Relaxed structures: HfTi3Mo4C8

In HfTi3Mo4C8, one C atom in 24 (site 2 of 3) was replaced by N or Si. All runs used one cell of 48 atoms, in which the atoms and the lattice relaxed.

HfTi3Mo4C8 (P-1), relaxed in r2SCAN:
{"group": "P-1", "cell": {"a": 5.336, "b": 5.387, "c": 6.167, "alpha": 90.04, "beta": 90.01, "gamma": 109.16}, "sites": [["C", "2i", 0.2522, 0.7552, 0.5], ["C", "2i", 0.2537, 0.2513, 0.7445], ["C", "2i", 0.2537, 0.2517, 0.2553], ["C", "2i", 0.2557, 0.7466, 0.0001], ["Hf", "1a", 0, 0, 0], ["Mo", "1e", 0.5, 0.5, 0], ["Mo", "1h", 0.5, 0.5, 0.5], ["Mo", "2i", 0.0011, 0.5002, 0.7399], ["Ti", "1b", 0, 0, 0.5], ["Ti", "2i", 0.4998, 0.9996, 0.2536]]}

HfTi3Mo4C8 (P-1), relaxed in PBEsol:
{"group": "P-1", "cell": {"a": 5.301, "b": 5.35, "c": 6.124, "alpha": 90.03, "beta": 90.01, "gamma": 109.2}, "sites": [["C", "2i", 0.2522, 0.755, 0.5], ["C", "2i", 0.2539, 0.2514, 0.7443], ["C", "2i", 0.254, 0.2515, 0.2556], ["C", "2i", 0.2556, 0.7465, 0.0001], ["Hf", "1a", 0, 0, 0], ["Mo", "1e", 0.5, 0.5, 0], ["Mo", "1h", 0.5, 0.5, 0.5], ["Mo", "2i", 0.0003, 0.5001, 0.742], ["Ti", "1b", 0, 0, 0.5], ["Ti", "2i", 0.4999, 0.9999, 0.2533]]}

HfTi3Mo4C8 (P-1), relaxed in HSE06:
{"group": "P-1", "cell": {"a": 5.299, "b": 5.356, "c": 6.129, "alpha": 90.03, "beta": 90.01, "gamma": 109.04}, "sites": [["C", "2i", 0.2529, 0.757, 0.5001], ["C", "2i", 0.254, 0.2518, 0.7438], ["C", "2i", 0.2542, 0.252, 0.2561], ["C", "2i", 0.2565, 0.7454, 0], ["Hf", "1a", 0, 0, 0], ["Mo", "1e", 0.5, 0.5, 0], ["Mo", "1h", 0.5, 0.5, 0.5], ["Mo", "2i", 0.0008, 0.5003, 0.7364], ["Ti", "1b", 0, 0, 0.5], ["Ti", "2i", 0.4996, 0.9995, 0.2538]]}

HfTi3Mo4C8 (P-1), relaxed in HISS:
{"group": "P-1", "cell": {"a": 5.277, "b": 5.332, "c": 6.113, "alpha": 90.02, "beta": 90.01, "gamma": 108.85}, "sites": [["C", "2i", 0.2536, 0.2521, 0.7437], ["C", "2i", 0.2538, 0.2524, 0.2563], ["C", "2i", 0.2541, 0.7594, 0.5], ["C", "2i", 0.257, 0.7443, 0.9999], ["Hf", "1a", 0, 0, 0], ["Mo", "1e", 0.5, 0.5, 0], ["Mo", "1h", 0.5, 0.5, 0.5], ["Mo", "2i", 0.0006, 0.5003, 0.7312], ["Ti", "1b", 0, 0, 0.5], ["Ti", "2i", 0.4996, 0.9994, 0.2537]]}

N substituting for C (site 2 of 3) in HfTi3Mo4C8 (P-1), 1 in 24, relaxed in r2SCAN:
48
Lattice="-5.3446 6.161 0.0133 -1.7911 -6.1583 5.0793 3.5613 6.1705 5.0867" pbc="T T T"
Hf 0.002 -0.003 0.049
C -1.784 3.085 1.229
C -4.434 4.581 1.305
Mo -3.529 0.001 2.529
Mo -3.5 3.098 2.538
Mo -0.948 -1.603 2.562
Mo -0.929 1.634 2.571
Mo -1.052 4.581 2.571
Mo -3.504 6.185 2.553
C -2.692 -1.565 3.821
C 0.023 0.002 3.787
C -2.683 1.568 3.826
C -5.354 3.078 3.827
C -0.011 3.095 3.812
C 2.649 4.607 3.796
C 0.033 6.165 3.784
C -2.692 7.752 3.847
C -2.695 4.592 3.855
Ti -4.444 1.556 5.05
Ti -4.431 4.605 5.035
Ti 0.895 4.609 5.001
Ti -1.81 -3.103 5.067
Ti -4.455 -1.562 5.063
Hf -1.77 -0.021 5.124
Ti 0.903 1.562 5.071
Ti -1.793 3.077 5.139
Hf -1.786 6.174 5.111
Ti 0.895 7.737 5.079
Ti -1.792 9.24 5.14
N -0.875 -1.569 6.342
C -3.578 3.082 6.335
C 1.772 3.098 6.31
C -3.611 -0.002 6.351
C -6.219 1.585 6.375
C -0.869 1.585 6.367
C -0.869 4.598 6.39
C -3.618 6.163 6.356
C 1.73 6.168 6.379
C -0.872 7.747 6.392
Mo 0.082 0.148 7.648
Mo -5.279 2.993 7.617
Mo 0.064 3.086 7.608
Mo -2.727 1.56 7.652
Mo -2.762 4.606 7.658
Mo -2.755 7.734 7.651
C 0.859 1.586 8.943
C -1.805 3.094 8.903
C -1.766 6.169 8.882

N substituting for C (site 2 of 3) in HfTi3Mo4C8 (P-1), 1 in 24, relaxed in PBEsol:
48
Lattice="-5.3043 6.1193 0.008 -1.7742 -6.118 5.0448 3.5363 6.126 5.0503" pbc="T T T"
Hf 0.003 -0.004 0.032
C -1.771 3.061 1.221
C -4.4 4.55 1.293
Mo -0.929 -1.578 2.538
Mo -3.509 0.007 2.521
Mo -0.916 1.601 2.54
Mo -3.486 3.065 2.524
Mo -1.015 4.554 2.549
Mo -3.492 6.14 2.531
C -2.673 -1.56 3.792
C 0.028 0.002 3.759
C -2.663 1.559 3.801
C -5.308 3.057 3.8
C -0.004 3.073 3.789
C -2.674 4.558 3.815
C 2.627 4.568 3.773
C 0.036 6.119 3.753
C -2.67 7.698 3.81
Ti -1.792 -3.084 5.032
Ti -4.418 -1.551 5.034
Ti -4.409 1.546 5.022
Ti 0.896 1.552 5.037
Ti -4.394 4.572 5.006
Ti 0.889 4.578 4.991
Ti 0.891 7.678 5.041
Hf -1.756 -0.019 5.081
Ti -1.776 3.054 5.085
Hf -1.77 6.13 5.066
Ti -1.776 9.178 5.086
N -0.865 -1.562 6.313
C -3.581 -0.001 6.307
C -6.171 1.572 6.325
C -0.863 1.574 6.32
C -3.547 3.061 6.282
C 1.76 3.073 6.269
C -0.861 4.562 6.343
C -3.585 6.121 6.308
C 1.724 6.124 6.327
C -0.866 7.693 6.341
Mo 0.071 0.115 7.594
Mo -2.694 1.55 7.587
Mo -5.249 2.994 7.568
Mo 0.047 3.057 7.562
Mo -2.717 4.572 7.588
Mo -2.714 7.682 7.587
C -1.781 3.069 8.842
C -1.744 6.124 8.814
C 0.859 1.573 8.87

N substituting for C (site 2 of 3) in HfTi3Mo4C8 (P-1), 1 in 24, relaxed in HISS:
48
Lattice="-5.2955 6.1044 0.035 -1.7826 -6.0906 5.0283 3.5275 6.1308 5.0639" pbc="T T T"
Hf -0.008 0.009 0.091
C -1.772 3.056 1.215
C -4.393 4.531 1.324
Mo -0.964 -1.666 2.542
Mo -3.446 3.155 2.535
Mo -0.923 1.688 2.588
Mo -1.071 4.542 2.554
Mo -3.409 6.163 2.568
C 0.024 0.015 3.743
C -2.68 -1.544 3.815
C -2.657 1.58 3.779
C -5.317 3.063 3.808
C -0.017 3.079 3.793
C 0.037 6.126 3.765
C -2.684 4.551 3.872
C -2.666 7.713 3.859
Ti 0.892 4.572 4.927
Ti -1.799 -3.048 5.035
Ti -4.429 -1.53 5.047
Ti -4.417 1.54 4.958
Ti 0.895 1.558 5.042
Ti -4.401 4.609 5.02
Hf -1.757 -0.01 5.067
Hf -1.771 6.132 5.082
Ti 0.862 7.705 5.061
Ti -1.78 3.082 5.182
Ti -1.769 9.157 5.157
C 1.765 3.08 6.233
N -0.866 -1.541 6.303
C -3.587 0.017 6.269
C -6.163 1.601 6.348
C -0.856 1.591 6.344
C -3.552 3.054 6.317
C -3.605 6.103 6.313
C -0.858 4.568 6.36
C 1.692 6.12 6.369
C -0.86 7.691 6.381
Mo 0.027 6.03 7.531
Mo 0.064 0.221 7.586
Mo -2.751 1.467 7.585
Mo -5.212 2.954 7.553
Mo 0.147 3.115 7.575
Mo -2.795 7.63 7.601
Mo -2.752 4.651 7.666
C 0.848 -1.505 8.799
C -1.803 3.093 8.839
C -1.76 6.132 8.839
C 0.825 1.61 8.905

Si substituting for C (site 2 of 3) in HfTi3Mo4C8 (P-1), 1 in 24, relaxed in r2SCAN:
48
Lattice="-5.3997 6.2421 0.0025 -1.8046 -6.2442 5.1086 3.6062 6.2497 5.1144" pbc="T T T"
Hf -0.013 -0.007 0.058
C -1.831 3.123 1.239
C -4.503 4.637 1.308
Mo -0.957 -1.693 2.539
Mo -3.607 3.156 2.544
Mo -3.394 9.073 2.549
Mo -0.928 1.682 2.601
Mo -1.218 4.641 2.574
Mo -3.532 6.274 2.584
C -2.718 -1.577 3.842
C 0.017 0.021 3.783
C -2.722 1.614 3.793
C -5.41 3.136 3.846
C -0.019 3.118 3.793
C 0.042 6.259 3.79
C -2.766 4.641 3.914
C -2.67 7.77 3.935
Ti 0.919 4.657 4.947
Hf -1.837 0.063 5.032
Ti -4.52 1.555 5.01
Ti -4.452 4.695 5
Ti -1.841 -3.16 5.056
Ti -4.508 -1.559 5.149
Ti 0.934 1.6 5.064
Ti 0.899 7.864 5.096
Ti -1.82 3.133 5.225
Hf -1.794 6.224 5.177
Ti -1.824 9.336 5.169
C -3.649 -0.017 6.346
C 1.807 3.142 6.286
C -6.272 1.588 6.39
C -0.867 1.628 6.393
C -3.59 3.082 6.381
C -0.847 4.64 6.406
C 1.749 6.239 6.401
C -3.65 6.274 6.409
C -0.867 7.833 6.428
Si -0.855 -1.572 6.666
Mo 0.122 0.36 7.642
Mo 0.162 3.208 7.624
Mo 0.068 6.158 7.605
Mo -2.788 1.434 7.681
Mo -2.765 7.897 7.668
Mo -2.67 4.606 7.819
C -1.806 3.132 8.941
C -4.475 4.641 8.894
C -1.784 6.227 8.914
C 0.903 1.661 9.016

Si substituting for C (site 2 of 3) in HfTi3Mo4C8 (P-1), 1 in 24, relaxed in HISS:
48
Lattice="-5.3428 6.1871 0.0159 -1.7919 -6.1836 5.0581 3.5713 6.2083 5.0838" pbc="T T T"
Hf -0.013 -0.005 0.059
C -1.816 3.098 1.209
C -4.461 4.593 1.314
Mo -0.938 -1.717 2.522
Mo -3.531 3.173 2.524
Mo -0.983 1.708 2.587
Mo -1.216 4.576 2.563
Mo -3.47 6.239 2.588
C 0.02 0.031 3.746
C -2.69 -1.559 3.812
C -2.694 1.616 3.763
C -5.363 3.112 3.821
C -0.028 3.102 3.762
C 0.058 6.213 3.762
C -2.748 4.606 3.91
C -2.641 7.718 3.928
Ti -4.478 1.546 4.922
Ti 0.915 4.626 4.925
Ti -1.822 -3.126 5.032
Hf -1.813 0.054 4.99
Ti 0.918 1.584 5.002
Ti -4.402 4.665 4.979
Ti -4.469 -1.539 5.144
Hf -1.771 6.189 5.138
Ti 0.886 7.809 5.089
Ti -1.817 9.266 5.148
Ti -1.795 3.129 5.205
C 1.787 3.116 6.217
C -3.617 -0.01 6.288
C -3.55 3.041 6.326
C -0.841 4.6 6.348
C -6.208 1.596 6.352
C -0.843 1.621 6.351
C -3.627 6.219 6.368
C 1.72 6.203 6.379
C -0.848 7.788 6.4
Si -0.837 -1.54 6.656
Mo 0.113 0.401 7.593
Mo -2.793 1.405 7.605
Mo -5.119 2.801 7.581
Mo 0.196 3.216 7.569
Mo 0.023 6.077 7.553
Mo -2.782 7.834 7.611
Mo -2.588 4.597 7.779
C -4.436 4.608 8.826
C -1.801 3.139 8.869
C -1.753 6.186 8.867
C 0.881 1.69 8.963
